Computed properties of Co2Ni3PtGe6 (Pm)

This crystal was derived from CoNi2Si3 (P21/m; itself made from NiSi by substitution) by replacing 25% of the Ni by Pt in an ordered pattern, then replacing Si by Ge.

VASP relaxed the cell in r2SCAN, with PBE PAW potentials (Co, Ni, Ge_d, Pt), a 500 eV cutoff, Gaussian smearing of 0.1 eV. A copy was also relaxed with PBEsol (Quantum ESPRESSO) and the machine-learned potential MACE-MPA-0.

Computing times, on virtual CPUs of a shared Intel Xeon server
Method | k-points | One run
r2SCAN (VASP) | 5×9×4 | not given
PBEsol (Quantum ESPRESSO) | 5×9×4 | 5.2 min on 16 CPUs
MACE-MPA-0 | n/a | under 1 s on 1 CPU
One run is the wall time to compute the 12-atom cell from scratch, at fixed geometry with those k-points, plus any analysis of its bands, orbitals and charges, which differs between methods.

The properties listed below are for a state with no moment on Co or Ni. The density of states is a broadened average over interpolated bands, and can be 20% or more from the value at the Fermi level itself.

data_Co2Ni3PtGe6
_symmetry_space_group_name_H-M 'Pm'
_symmetry_Int_Tables_number 6
_cell_length_a 5.856
_cell_length_b 3.361
_cell_length_c 8.112
_cell_angle_alpha 90
_cell_angle_beta 92.26
_cell_angle_gamma 90
loop_
_atom_site_label
_atom_site_fract_x
_atom_site_fract_y
_atom_site_fract_z
Ge1 0.8201 0.5 0.9754
Ge2 0.1799 0 0.0126
Ge3 0.4657 0.5 0.6405
Ge4 0.8655 0 0.7004
Ge5 0.1244 0.5 0.3046
Ge6 0.5408 0 0.3713
Co1 0.1339 0.5 0.7922
Co2 0.8679 0 0.2044
Pt1 0.4744 0.5 0.1333
Ni1 0.522 0 0.8566
Ni2 0.188 0 0.5229
Ni3 0.8174 0.5 0.4856

Property | Method and value
Formation energy (eV/atom) | r2SCAN gives −0.131, PBEsol gives −0.260, MACE-MPA-0 gives −0.176
Volume per atom (Å³) | r2SCAN gives 13.30, PBEsol gives 13.10, MACE-MPA-0 gives 13.73
Bulk modulus (GPa) | MACE-MPA-0 gives 137
Density of states within 0.4 eV of E_F (states/eV per atom) | r2SCAN gives 0.32, PBEsol gives 0.35

It has no band gap in r2SCAN, and the states at the Fermi level are mainly Co d and Ni d.

At 0 K, MACE-MPA-0 finds no imaginary vibration in a supercell of 24 atoms.